LuNiAl4 (Cmcm)

The starting structure is Materials Project mp-16509.

VASP relaxed the atoms and the lattice in PBE, with PBE PAW potentials (Al, Ni_pv, Lu_3), a 520 eV cutoff, Gaussian smearing of 0.1 eV and 7×4×7 k-points along the computed cell's own vectors. The spins are collinear and spin–orbit coupling is left out, so no moment has an orbital part. An atom's moment is the part within a sphere round it, so the atoms' moments needn't add up to the cell's.

Computing times, on virtual CPUs of a shared Intel Xeon server
Method | k-points | Work | Runs | Total CPU time
PBE (VASP) | 7×4×7 | 1 cell of 12 atoms, relaxed | 8 | 5.5 h
A total includes any relaxation, mostly from another method's geometry, and further runs for band edges, spin states, other properties or references, whose cells and meshes can differ.

The PBE formation energy is against the pure elements, each relaxed by the same method, and has no fitted corrections. In a test on known compounds, such values lay typically 0.05 eV per atom from measured enthalpies, and over 0.18 in one case of ten. It doesn't show whether the crystal is stable against other compounds.

The crystal is orthorhombic, Cmcm (No. 63), with a = 4.027 Å, b = 15.154 Å, c = 6.638 Å. These and the sites are of the conventional cell, and the computed one has 12 atoms.

Element | Site | Position | Spin moment in PBE (μB)
Al | 4b | 0, 1/2, 0 | 0.00
Al | 4c | 0, 0.0738, 3/4 | 0.00
Al | 8f | 0, 0.3128, 0.0532 | 0.00
Ni | 4c | 0, 0.2276, 3/4 | 0.00
Lu | 4c | 0, 0.1210, 1/4 | 0.00

Net spin moment of the 12-atom cell: PBE gives 0.00 μB
Formation energy: PBE gives −0.520 eV/atom
Volume: PBE gives 16.88 Å³ per atom

In PBE the state given has no atom with a moment of 0.1 μB or more, and no gap or one of under 0.1 eV. Its spins started with sizes of 1.5 μB on Ni. The crystal was first relaxed from a start with parallel spins, and two other patterns of signs were then tried at that geometry. Both ended with much the same moments as the first. An order that wasn't tried may lie lower. The relaxation kept the symmetry of the atoms and their starting spins. Any distortions of under 0.02 Å were then averaged out.